Crystal record: FeW (Pm-3m)

This crystal was derived from W (Im-3m) by making a 1 + 1 superlattice of W and Fe (001) planes.

We optimised the atoms and lattice with plane-wave PBEsol in VASP, keeping the symmetry. For comparison we relaxed it with the machine-learned potential PET-OMat-S and MS2 (GPAW).

Computing times, on virtual CPUs of a shared server
Method | k-points | One run
PBEsol (VASP) | 13×13×13 | not given
MS2 (GPAW) | 13×13×13 | 2.2 min on 2 CPUs
PET-OMat-S | n/a | under 1 s on 1 CPU
One run is the wall time to compute the 2-atom cell from scratch, at fixed geometry with those k-points, plus any analysis of its bands, orbitals and charges, which differs between methods.

The plasma energy is the unscreened one, from the bands' slopes on the Fermi surface, which was sampled on a fine grid of its own, and not on the k-mesh. It is not the plasmon's energy, which is shifted by transitions between bands. Among metals that have been measured, Drude fits to optical data mostly come within 10% of such values for simple and noble metals. They are up to about 40% lower for transition metals and their compounds, and lower still for strongly correlated ones. Spin-orbit coupling can matter with W: in tests on metals with 5d elements, it lowered the plasma energy by 5% typically and 17% at most. Bulk FeW (1 + 1 superlattice) was computed with parallel spins. At its relaxed geometry under PBEsol, the lower of two antiparallel starts ends about 40 meV per magnetic atom higher, and no other order was tried.

The crystal is cubic, Pm-3m (No. 221), with a = 2.977 Å. Its sites are Fe 1a (0, 0, 0); W 1b (1/2, 1/2, 1/2).

Formation energy (eV/atom): PBEsol gives 0.168, PET-OMat-S gives 0.174, MS2 gives 0.094
Spin moment per atom (μB): PBEsol gives 0.88, MS2 gives 0.92
Volume per atom (Å³): PBEsol gives 13.19, PET-OMat-S gives 13.63, MS2 gives 13.35
Drude plasma energy (mean over directions), in eV: PBEsol gives 5.79

It has no band gap in PBEsol, and the states at the Fermi level are mainly Fe d and W d.

At 0 K, PBEsol in the program GPAW finds no imaginary vibration at the zone centre. In PBEsol it is unstable against its elements.